Relaxed structures: C24H16S2

Hydrostatic pressure was applied to C24H16S2. The atoms and the lattice relaxed at each pressure.

C24H16S2 (P21/c), relaxed in HSE06+D3 (VASP):
{"group": "P2_1/c", "cell": {"a": 6.108, "b": 7.53, "c": 18.581, "beta": 102.65}, "sites": [["C", "4e", 0.0484, 0.5752, 0.8842], ["C", "4e", 0.0547, 0.6134, 0.8126], ["C", "4e", 0.1028, 0.5301, 0.0187], ["C", "4e", 0.1319, 0.0707, 0.7439], ["C", "4e", 0.1355, 0.1091, 0.8187], ["C", "4e", 0.1431, 0.5067, 0.0969], ["C", "4e", 0.2905, 0.0533, 0.0829], ["C", "4e", 0.3186, 0.0685, 0.8728], ["C", "4e", 0.3253, 0.5097, 0.2261], ["C", "4e", 0.3265, 0.5482, 0.1522], ["C", "4e", 0.4878, 0.0114, 0.1438], ["C", "4e", 0.488, 0.0489, 0.2159], ["H", "4e", 0.0098, 0.6719, 0.6676], ["H", "4e", 0.146, 0.0933, 0.1044], ["H", "4e", 0.2, 0.6763, 0.7989], ["H", "4e", 0.2431, 0.5611, 0.5467], ["H", "4e", 0.3177, 0.0987, 0.9297], ["H", "4e", 0.3288, 0.1623, 0.0488], ["H", "4e", 0.3419, 0.1096, 0.23], ["H", "4e", 0.4733, 0.6101, 0.1392], ["S", "4e", 0.2608, 0.619, 0.9611]]}

C24H16S2 (P21/c), relaxed in rVV10 (our DFT code):
{"group": "P2_1/c", "cell": {"a": 6.019, "b": 7.385, "c": 18.572, "beta": 102.02}, "sites": [["C", "4e", 0.0513, 0.5778, 0.883], ["C", "4e", 0.0595, 0.6165, 0.8109], ["C", "4e", 0.105, 0.5301, 0.019], ["C", "4e", 0.1302, 0.0734, 0.7456], ["C", "4e", 0.1322, 0.1117, 0.8208], ["C", "4e", 0.1443, 0.5061, 0.0974], ["C", "4e", 0.2826, 0.0536, 0.081], ["C", "4e", 0.3186, 0.0701, 0.8751], ["C", "4e", 0.3288, 0.5094, 0.2272], ["C", "4e", 0.3317, 0.5479, 0.1527], ["C", "4e", 0.4818, 0.0492, 0.2148], ["C", "4e", 0.4834, 0.0114, 0.1419], ["H", "4e", 0.0168, 0.6757, 0.6653], ["H", "4e", 0.1335, 0.0924, 0.1027], ["H", "4e", 0.2083, 0.6805, 0.7969], ["H", "4e", 0.2372, 0.5632, 0.544], ["H", "4e", 0.3164, 0.1007, 0.9324], ["H", "4e", 0.3216, 0.1667, 0.0469], ["H", "4e", 0.3319, 0.1108, 0.229], ["H", "4e", 0.4818, 0.611, 0.1393], ["S", "4e", 0.2698, 0.6218, 0.9603]]}

C24H16S2 (P21/c), relaxed in r2SCAN+D3(BJ)-ATM (our DFT code):
{"group": "P2_1/c", "cell": {"a": 6.054, "b": 7.417, "c": 18.603, "beta": 101.98}, "sites": [["C", "4e", 0.0506, 0.576, 0.8839], ["C", "4e", 0.0583, 0.6142, 0.8123], ["C", "4e", 0.1036, 0.5306, 0.0187], ["C", "4e", 0.1291, 0.0705, 0.7436], ["C", "4e", 0.1312, 0.1085, 0.8183], ["C", "4e", 0.1427, 0.5074, 0.0966], ["C", "4e", 0.2903, 0.0552, 0.0846], ["C", "4e", 0.3154, 0.0671, 0.8721], ["C", "4e", 0.325, 0.5116, 0.2253], ["C", "4e", 0.3277, 0.5497, 0.1513], ["C", "4e", 0.4875, 0.051, 0.2173], ["C", "4e", 0.4889, 0.0135, 0.145], ["H", "4e", 0.0159, 0.672, 0.6679], ["H", "4e", 0.1444, 0.0958, 0.1063], ["H", "4e", 0.2047, 0.6782, 0.7983], ["H", "4e", 0.2437, 0.5612, 0.5486], ["H", "4e", 0.3137, 0.0973, 0.929], ["H", "4e", 0.3298, 0.1652, 0.0503], ["H", "4e", 0.3397, 0.1122, 0.2315], ["H", "4e", 0.4758, 0.6123, 0.138], ["S", "4e", 0.2649, 0.6213, 0.9604]]}

C24H16S2 (P21/c), at 0.5 GPa, relaxed in HSE06+D3 (VASP):
{"group": "P2_1/c", "cell": {"a": 6.006, "b": 7.395, "c": 18.489, "beta": 103.02}, "sites": [["C", "4e", 0.0496, 0.5753, 0.8837], ["C", "4e", 0.0565, 0.6129, 0.8117], ["C", "4e", 0.1048, 0.5308, 0.019], ["C", "4e", 0.1336, 0.0697, 0.7454], ["C", "4e", 0.1373, 0.1082, 0.8206], ["C", "4e", 0.1454, 0.5081, 0.0978], ["C", "4e", 0.2763, 0.0544, 0.0796], ["C", "4e", 0.3242, 0.0674, 0.8753], ["C", "4e", 0.3306, 0.512, 0.2279], ["C", "4e", 0.3326, 0.5502, 0.1536], ["C", "4e", 0.4785, 0.0134, 0.1411], ["C", "4e", 0.4789, 0.0513, 0.2135], ["H", "4e", 0.0109, 0.6718, 0.6661], ["H", "4e", 0.1284, 0.0928, 0.1009], ["H", "4e", 0.2046, 0.6766, 0.7983], ["H", "4e", 0.2298, 0.5617, 0.5428], ["H", "4e", 0.3132, 0.1666, 0.0456], ["H", "4e", 0.3233, 0.0983, 0.9325], ["H", "4e", 0.3297, 0.1124, 0.2272], ["H", "4e", 0.4823, 0.6128, 0.1409], ["S", "4e", 0.2652, 0.6206, 0.9611]]}

C24H16S2 (P21/c), at 0.5 GPa, relaxed in rVV10 (our DFT code):
{"group": "P2_1/c", "cell": {"a": 5.932, "b": 7.298, "c": 18.498, "beta": 102.5}, "sites": [["C", "4e", 0.0515, 0.5773, 0.8826], ["C", "4e", 0.06, 0.6156, 0.8102], ["C", "4e", 0.1066, 0.5309, 0.0193], ["C", "4e", 0.1329, 0.0715, 0.7469], ["C", "4e", 0.1351, 0.11, 0.8225], ["C", "4e", 0.1469, 0.5076, 0.0981], ["C", "4e", 0.2685, 0.0547, 0.0778], ["C", "4e", 0.325, 0.0684, 0.8774], ["C", "4e", 0.3346, 0.5118, 0.2289], ["C", "4e", 0.3374, 0.5502, 0.154], ["C", "4e", 0.4723, 0.0514, 0.2125], ["C", "4e", 0.4736, 0.0134, 0.1394], ["H", "4e", 0.0163, 0.6747, 0.664], ["H", "4e", 0.1173, 0.0933, 0.0994], ["H", "4e", 0.2111, 0.6802, 0.7965], ["H", "4e", 0.2227, 0.5638, 0.5408], ["H", "4e", 0.3066, 0.1692, 0.0436], ["H", "4e", 0.3198, 0.1129, 0.2266], ["H", "4e", 0.3234, 0.0996, 0.9349], ["H", "4e", 0.49, 0.6138, 0.1409], ["S", "4e", 0.2733, 0.6234, 0.9605]]}

C24H16S2 (P21/c), at 0.5 GPa, relaxed in r2SCAN+D3(BJ) (our DFT code):
{"group": "P2_1/c", "cell": {"a": 5.936, "b": 7.262, "c": 18.466, "beta": 102.64}, "sites": [["C", "4e", 0.0509, 0.5753, 0.883], ["C", "4e", 0.0591, 0.6129, 0.8109], ["C", "4e", 0.1063, 0.531, 0.0191], ["C", "4e", 0.1327, 0.0685, 0.746], ["C", "4e", 0.1351, 0.1068, 0.8212], ["C", "4e", 0.1469, 0.5086, 0.0977], ["C", "4e", 0.271, 0.0556, 0.0796], ["C", "4e", 0.3241, 0.0652, 0.876], ["C", "4e", 0.3336, 0.5133, 0.228], ["C", "4e", 0.3367, 0.5509, 0.1535], ["C", "4e", 0.474, 0.0525, 0.2136], ["C", "4e", 0.4753, 0.0151, 0.1408], ["H", "4e", 0.0156, 0.6708, 0.6654], ["H", "4e", 0.1211, 0.0938, 0.101], ["H", "4e", 0.2092, 0.677, 0.7972], ["H", "4e", 0.226, 0.5629, 0.5428], ["H", "4e", 0.308, 0.1698, 0.0454], ["H", "4e", 0.3222, 0.1131, 0.2275], ["H", "4e", 0.3228, 0.0959, 0.9333], ["H", "4e", 0.4885, 0.6136, 0.1404], ["S", "4e", 0.2703, 0.622, 0.9604]]}

C24H16S2 (P21/c), at 0.5 GPa, relaxed in r2SCAN+D3(BJ)-ATM (our DFT code):
{"group": "P2_1/c", "cell": {"a": 5.947, "b": 7.313, "c": 18.491, "beta": 102.56}, "sites": [["C", "4e", 0.0509, 0.5757, 0.8833], ["C", "4e", 0.059, 0.6135, 0.8112], ["C", "4e", 0.1058, 0.5312, 0.0191], ["C", "4e", 0.1323, 0.0692, 0.7455], ["C", "4e", 0.1347, 0.1074, 0.8207], ["C", "4e", 0.1461, 0.5086, 0.0976], ["C", "4e", 0.2735, 0.0558, 0.0803], ["C", "4e", 0.323, 0.0658, 0.8753], ["C", "4e", 0.3324, 0.5132, 0.2276], ["C", "4e", 0.3352, 0.551, 0.1532], ["C", "4e", 0.4758, 0.0524, 0.2142], ["C", "4e", 0.4771, 0.0149, 0.1415], ["H", "4e", 0.0154, 0.6716, 0.6659], ["H", "4e", 0.124, 0.0944, 0.1018], ["H", "4e", 0.2084, 0.678, 0.7975], ["H", "4e", 0.228, 0.5618, 0.5436], ["H", "4e", 0.3113, 0.1691, 0.0462], ["H", "4e", 0.3219, 0.0966, 0.9325], ["H", "4e", 0.3247, 0.1135, 0.2281], ["H", "4e", 0.4863, 0.6141, 0.1401], ["S", "4e", 0.2694, 0.6225, 0.9606]]}

C24H16S2 (P21/c), at 1 GPa, relaxed in HSE06+D3 (VASP):
{"group": "P2_1/c", "cell": {"a": 5.942, "b": 7.287, "c": 18.413, "beta": 103.14}, "sites": [["C", "4e", 0.0501, 0.5756, 0.8832], ["C", "4e", 0.0575, 0.6135, 0.811], ["C", "4e", 0.1062, 0.5311, 0.0191], ["C", "4e", 0.1347, 0.0698, 0.7464], ["C", "4e", 0.138, 0.1084, 0.8219], ["C", "4e", 0.1472, 0.5084, 0.0982], ["C", "4e", 0.2682, 0.0541, 0.0776], ["C", "4e", 0.327, 0.0675, 0.877], ["C", "4e", 0.334, 0.5124, 0.229], ["C", "4e", 0.3365, 0.5507, 0.1544], ["C", "4e", 0.4731, 0.0516, 0.2121], ["C", "4e", 0.4731, 0.0135, 0.1393], ["H", "4e", 0.0122, 0.6726, 0.6648], ["H", "4e", 0.1186, 0.0921, 0.099], ["H", "4e", 0.2076, 0.6777, 0.7977], ["H", "4e", 0.222, 0.564, 0.5408], ["H", "4e", 0.3044, 0.1681, 0.0434], ["H", "4e", 0.3218, 0.1128, 0.2257], ["H", "4e", 0.3259, 0.0986, 0.9344], ["H", "4e", 0.4882, 0.6137, 0.1418], ["S", "4e", 0.2685, 0.621, 0.961]]}

C24H16S2 (P21/c), at 1 GPa, relaxed in rVV10 (our DFT code):
{"group": "P2_1/c", "cell": {"a": 5.887, "b": 7.196, "c": 18.439, "beta": 102.56}, "sites": [["C", "4e", 0.0524, 0.577, 0.8822], ["C", "4e", 0.0614, 0.6153, 0.8097], ["C", "4e", 0.1078, 0.5308, 0.0193], ["C", "4e", 0.1331, 0.0711, 0.7477], ["C", "4e", 0.135, 0.1101, 0.8235], ["C", "4e", 0.1483, 0.5077, 0.0984], ["C", "4e", 0.2632, 0.0544, 0.0764], ["C", "4e", 0.3265, 0.0683, 0.8786], ["C", "4e", 0.3371, 0.5119, 0.2297], ["C", "4e", 0.3406, 0.55, 0.1546], ["C", "4e", 0.4683, 0.0515, 0.2115], ["C", "4e", 0.4701, 0.0134, 0.1381], ["H", "4e", 0.018, 0.675, 0.663], ["H", "4e", 0.1105, 0.0922, 0.098], ["H", "4e", 0.2142, 0.6799, 0.796], ["H", "4e", 0.2184, 0.5657, 0.5392], ["H", "4e", 0.3002, 0.1711, 0.0421], ["H", "4e", 0.314, 0.1127, 0.2255], ["H", "4e", 0.3248, 0.0998, 0.9363], ["H", "4e", 0.4949, 0.6134, 0.1415], ["S", "4e", 0.2761, 0.623, 0.9603]]}

C24H16S2 (P21/c), at 1 GPa, relaxed in r2SCAN+D3(BJ) (our DFT code):
{"group": "P2_1/c", "cell": {"a": 5.879, "b": 7.162, "c": 18.404, "beta": 102.78}, "sites": [["C", "4e", 0.0515, 0.5754, 0.8827], ["C", "4e", 0.0605, 0.6128, 0.8103], ["C", "4e", 0.1077, 0.5312, 0.0192], ["C", "4e", 0.1335, 0.0685, 0.7469], ["C", "4e", 0.1354, 0.1069, 0.8224], ["C", "4e", 0.1488, 0.5087, 0.0982], ["C", "4e", 0.264, 0.0551, 0.0776], ["C", "4e", 0.3263, 0.0653, 0.8774], ["C", "4e", 0.3368, 0.5136, 0.229], ["C", "4e", 0.3405, 0.5511, 0.1543], ["C", "4e", 0.4687, 0.0526, 0.2122], ["C", "4e", 0.4706, 0.0151, 0.1392], ["H", "4e", 0.0172, 0.6712, 0.6644], ["H", "4e", 0.1124, 0.093, 0.0991], ["H", "4e", 0.2127, 0.6771, 0.7968], ["H", "4e", 0.2197, 0.5652, 0.5408], ["H", "4e", 0.3002, 0.1713, 0.0434], ["H", "4e", 0.3148, 0.113, 0.2261], ["H", "4e", 0.3249, 0.0964, 0.9349], ["H", "4e", 0.4944, 0.6137, 0.1413], ["S", "4e", 0.2735, 0.6223, 0.9603]]}

C24H16S2 (P21/c), at 1 GPa, relaxed in r2SCAN+D3(BJ)-ATM (our DFT code):
{"group": "P2_1/c", "cell": {"a": 5.891, "b": 7.202, "c": 18.42, "beta": 102.72}, "sites": [["C", "4e", 0.0516, 0.5753, 0.8828], ["C", "4e", 0.0604, 0.6129, 0.8105], ["C", "4e", 0.1072, 0.5313, 0.0192], ["C", "4e", 0.1329, 0.0685, 0.7466], ["C", "4e", 0.1349, 0.1069, 0.822], ["C", "4e", 0.148, 0.5088, 0.098], ["C", "4e", 0.2662, 0.0556, 0.0782], ["C", "4e", 0.3253, 0.0654, 0.877], ["C", "4e", 0.3356, 0.5136, 0.2287], ["C", "4e", 0.3392, 0.5513, 0.154], ["C", "4e", 0.4704, 0.0527, 0.2127], ["C", "4e", 0.4722, 0.0153, 0.1397], ["H", "4e", 0.0172, 0.6711, 0.6647], ["H", "4e", 0.115, 0.0935, 0.0997], ["H", "4e", 0.212, 0.6772, 0.7969], ["H", "4e", 0.2215, 0.5638, 0.5413], ["H", "4e", 0.3028, 0.1712, 0.0441], ["H", "4e", 0.3171, 0.1133, 0.2265], ["H", "4e", 0.324, 0.0965, 0.9344], ["H", "4e", 0.4925, 0.614, 0.141], ["S", "4e", 0.2726, 0.6226, 0.9604]]}

C24H16S2 (P21/c), at 1.5 GPa, relaxed in HSE06+D3 (VASP):
{"group": "P2_1/c", "cell": {"a": 5.89, "b": 7.189, "c": 18.356, "beta": 103.12}, "sites": [["C", "4e", 0.0511, 0.5757, 0.8829], ["C", "4e", 0.0595, 0.6136, 0.8105], ["C", "4e", 0.1072, 0.5312, 0.0192], ["C", "4e", 0.1341, 0.0698, 0.7471], ["C", "4e", 0.1366, 0.1086, 0.8227], ["C", "4e", 0.1483, 0.5085, 0.0985], ["C", "4e", 0.2642, 0.054, 0.0762], ["C", "4e", 0.3271, 0.0675, 0.878], ["C", "4e", 0.3359, 0.5126, 0.2297], ["C", "4e", 0.3392, 0.5508, 0.1549], ["C", "4e", 0.4696, 0.0519, 0.2112], ["C", "4e", 0.4706, 0.0136, 0.1382], ["H", "4e", 0.0154, 0.6731, 0.6642], ["H", "4e", 0.1129, 0.0917, 0.0976], ["H", "4e", 0.2112, 0.6782, 0.7973], ["H", "4e", 0.2189, 0.5658, 0.5392], ["H", "4e", 0.3, 0.1698, 0.042], ["H", "4e", 0.3165, 0.113, 0.2248], ["H", "4e", 0.3256, 0.0988, 0.9356], ["H", "4e", 0.4927, 0.6139, 0.1423], ["S", "4e", 0.2714, 0.6213, 0.9608]]}

C24H16S2 (P21/c), at 1.5 GPa, relaxed in rVV10 (our DFT code):
{"group": "P2_1/c", "cell": {"a": 5.853, "b": 7.114, "c": 18.394, "beta": 102.64}, "sites": [["C", "4e", 0.0529, 0.5771, 0.882], ["C", "4e", 0.0623, 0.6155, 0.8092], ["C", "4e", 0.1086, 0.531, 0.0194], ["C", "4e", 0.1336, 0.0714, 0.7483], ["C", "4e", 0.1351, 0.1104, 0.8242], ["C", "4e", 0.1495, 0.5075, 0.0987], ["C", "4e", 0.2585, 0.0539, 0.0752], ["C", "4e", 0.328, 0.0685, 0.8795], ["C", "4e", 0.3392, 0.5117, 0.2303], ["C", "4e", 0.3432, 0.5499, 0.1551], ["C", "4e", 0.4648, 0.0514, 0.2107], ["C", "4e", 0.467, 0.0135, 0.1371], ["H", "4e", 0.0191, 0.6754, 0.6624], ["H", "4e", 0.105, 0.0921, 0.0969], ["H", "4e", 0.2136, 0.5678, 0.538], ["H", "4e", 0.2163, 0.6803, 0.7957], ["H", "4e", 0.2953, 0.1719, 0.0408], ["H", "4e", 0.3091, 0.1123, 0.2246], ["H", "4e", 0.326, 0.1001, 0.9373], ["H", "4e", 0.4988, 0.6132, 0.142], ["S", "4e", 0.2783, 0.6233, 0.9601]]}

C24H16S2 (P21/c), at 1.5 GPa, relaxed in r2SCAN+D3(BJ) (our DFT code):
{"group": "P2_1/c", "cell": {"a": 5.832, "b": 7.077, "c": 18.351, "beta": 102.86}, "sites": [["C", "4e", 0.0523, 0.5752, 0.8824], ["C", "4e", 0.062, 0.6126, 0.8099], ["C", "4e", 0.1087, 0.5314, 0.0193], ["C", "4e", 0.1335, 0.068, 0.7476], ["C", "4e", 0.1348, 0.1065, 0.8232], ["C", "4e", 0.15, 0.5091, 0.0985], ["C", "4e", 0.2589, 0.0549, 0.0762], ["C", "4e", 0.3274, 0.0649, 0.8785], ["C", "4e", 0.3392, 0.5138, 0.2298], ["C", "4e", 0.3435, 0.5513, 0.1548], ["C", "4e", 0.4648, 0.0528, 0.2112], ["C", "4e", 0.4673, 0.0155, 0.138], ["H", "4e", 0.0195, 0.671, 0.6638], ["H", "4e", 0.1059, 0.0927, 0.0976], ["H", "4e", 0.215, 0.567, 0.5393], ["H", "4e", 0.2158, 0.677, 0.7965], ["H", "4e", 0.2947, 0.1726, 0.0419], ["H", "4e", 0.309, 0.1129, 0.2249], ["H", "4e", 0.3256, 0.096, 0.9361], ["H", "4e", 0.4992, 0.6137, 0.142], ["S", "4e", 0.2763, 0.6223, 0.9602]]}

C24H16S2 (P21/c), at 1.5 GPa, relaxed in r2SCAN+D3(BJ)-ATM (our DFT code):
{"group": "P2_1/c", "cell": {"a": 5.844, "b": 7.118, "c": 18.364, "beta": 102.83}, "sites": [["C", "4e", 0.0522, 0.5754, 0.8825], ["C", "4e", 0.0616, 0.6129, 0.81], ["C", "4e", 0.1083, 0.5314, 0.0192], ["C", "4e", 0.1335, 0.0684, 0.7473], ["C", "4e", 0.1351, 0.107, 0.8229], ["C", "4e", 0.1494, 0.509, 0.0984], ["C", "4e", 0.2605, 0.0552, 0.0766], ["C", "4e", 0.3271, 0.0654, 0.8781], ["C", "4e", 0.3383, 0.5137, 0.2295], ["C", "4e", 0.3424, 0.5513, 0.1547], ["C", "4e", 0.4662, 0.0527, 0.2115], ["C", "4e", 0.4684, 0.0153, 0.1384], ["H", "4e", 0.0187, 0.6715, 0.6639], ["H", "4e", 0.108, 0.0929, 0.0981], ["H", "4e", 0.2148, 0.6774, 0.7966], ["H", "4e", 0.2161, 0.5657, 0.5397], ["H", "4e", 0.2967, 0.1724, 0.0424], ["H", "4e", 0.3111, 0.1131, 0.2253], ["H", "4e", 0.3255, 0.0967, 0.9357], ["H", "4e", 0.4974, 0.6141, 0.1418], ["S", "4e", 0.2753, 0.6227, 0.9603]]}

C24H16S2 (P21/c), at 2 GPa, relaxed in HSE06+D3 (VASP):
{"group": "P2_1/c", "cell": {"a": 5.85, "b": 7.11, "c": 18.298, "beta": 103.1}, "sites": [["C", "4e", 0.0521, 0.5757, 0.8826], ["C", "4e", 0.0609, 0.6139, 0.8101], ["C", "4e", 0.1081, 0.5312, 0.0192], ["C", "4e", 0.1341, 0.0699, 0.7477], ["C", "4e", 0.1361, 0.109, 0.8236], ["C", "4e", 0.1492, 0.5086, 0.0988], ["C", "4e", 0.2607, 0.0537, 0.0751], ["C", "4e", 0.3277, 0.0679, 0.879], ["C", "4e", 0.3377, 0.5126, 0.2303], ["C", "4e", 0.3415, 0.5509, 0.1554], ["C", "4e", 0.4669, 0.0518, 0.2103], ["C", "4e", 0.4683, 0.0136, 0.1372], ["H", "4e", 0.0172, 0.6738, 0.6634], ["H", "4e", 0.108, 0.0906, 0.0966], ["H", "4e", 0.214, 0.6785, 0.7968], ["H", "4e", 0.2165, 0.567, 0.5378], ["H", "4e", 0.296, 0.1717, 0.0411], ["H", "4e", 0.3124, 0.113, 0.2239], ["H", "4e", 0.326, 0.0997, 0.9367], ["H", "4e", 0.4964, 0.6141, 0.1428], ["S", "4e", 0.2738, 0.6212, 0.9606]]}

C24H16S2 (P21/c), at 2 GPa, relaxed in rVV10 (our DFT code):
{"group": "P2_1/c", "cell": {"a": 5.821, "b": 7.028, "c": 18.358, "beta": 102.66}, "sites": [["C", "4e", 0.0534, 0.5767, 0.8818], ["C", "4e", 0.0637, 0.6148, 0.809], ["C", "4e", 0.1096, 0.5308, 0.0194], ["C", "4e", 0.1332, 0.0708, 0.7487], ["C", "4e", 0.134, 0.1099, 0.8247], ["C", "4e", 0.1506, 0.5078, 0.0988], ["C", "4e", 0.2559, 0.0536, 0.0743], ["C", "4e", 0.3278, 0.0682, 0.8803], ["C", "4e", 0.3407, 0.512, 0.2307], ["C", "4e", 0.3455, 0.5497, 0.1554], ["C", "4e", 0.4623, 0.0511, 0.21], ["C", "4e", 0.4653, 0.0134, 0.1363], ["H", "4e", 0.0218, 0.6748, 0.662], ["H", "4e", 0.1009, 0.0907, 0.0958], ["H", "4e", 0.2127, 0.5695, 0.5369], ["H", "4e", 0.2193, 0.6791, 0.7954], ["H", "4e", 0.2918, 0.1736, 0.0399], ["H", "4e", 0.3051, 0.1116, 0.2238], ["H", "4e", 0.3254, 0.1, 0.9381], ["H", "4e", 0.4974, 0.1125, 0.3576], ["S", "4e", 0.2804, 0.6225, 0.96]]}

C24H16S2 (P21/c), at 2 GPa, relaxed in r2SCAN+D3(BJ) (our DFT code):
{"group": "P2_1/c", "cell": {"a": 5.792, "b": 7.003, "c": 18.305, "beta": 102.88}, "sites": [["C", "4e", 0.0528, 0.5756, 0.8821], ["C", "4e", 0.0633, 0.6132, 0.8096], ["C", "4e", 0.1097, 0.5312, 0.0193], ["C", "4e", 0.1333, 0.0684, 0.7482], ["C", "4e", 0.134, 0.1073, 0.8239], ["C", "4e", 0.1511, 0.509, 0.0987], ["C", "4e", 0.2552, 0.0543, 0.0749], ["C", "4e", 0.3277, 0.0654, 0.8795], ["C", "4e", 0.341, 0.5134, 0.2304], ["C", "4e", 0.346, 0.5509, 0.1553], ["C", "4e", 0.4617, 0.0523, 0.2103], ["C", "4e", 0.465, 0.0148, 0.1369], ["H", "4e", 0.0219, 0.6719, 0.6632], ["H", "4e", 0.1006, 0.0914, 0.0962], ["H", "4e", 0.2121, 0.5687, 0.5378], ["H", "4e", 0.2186, 0.6777, 0.7962], ["H", "4e", 0.2908, 0.1737, 0.0407], ["H", "4e", 0.3044, 0.1122, 0.2239], ["H", "4e", 0.3255, 0.0966, 0.9372], ["H", "4e", 0.4968, 0.1135, 0.3574], ["S", "4e", 0.2785, 0.6227, 0.9601]]}

C24H16S2 (P21/c), at 2 GPa, relaxed in r2SCAN+D3(BJ)-ATM (our DFT code):
{"group": "P2_1/c", "cell": {"a": 5.806, "b": 7.038, "c": 18.322, "beta": 102.88}, "sites": [["C", "4e", 0.0527, 0.5756, 0.8823], ["C", "4e", 0.0627, 0.6133, 0.8097], ["C", "4e", 0.1093, 0.5313, 0.0193], ["C", "4e", 0.1335, 0.0685, 0.7479], ["C", "4e", 0.1345, 0.1072, 0.8236], ["C", "4e", 0.1506, 0.5089, 0.0986], ["C", "4e", 0.2565, 0.0548, 0.0754], ["C", "4e", 0.3277, 0.0654, 0.8791], ["C", "4e", 0.3403, 0.5136, 0.2301], ["C", "4e", 0.3449, 0.5511, 0.1551], ["C", "4e", 0.4629, 0.0525, 0.2107], ["C", "4e", 0.4658, 0.0151, 0.1374], ["H", "4e", 0.0208, 0.6718, 0.6634], ["H", "4e", 0.1025, 0.0918, 0.0968], ["H", "4e", 0.2132, 0.5675, 0.5383], ["H", "4e", 0.2175, 0.6778, 0.7964], ["H", "4e", 0.2922, 0.1736, 0.0412], ["H", "4e", 0.3062, 0.1126, 0.2243], ["H", "4e", 0.3256, 0.0966, 0.9367], ["H", "4e", 0.4985, 0.1138, 0.3576], ["S", "4e", 0.2775, 0.6228, 0.9602]]}
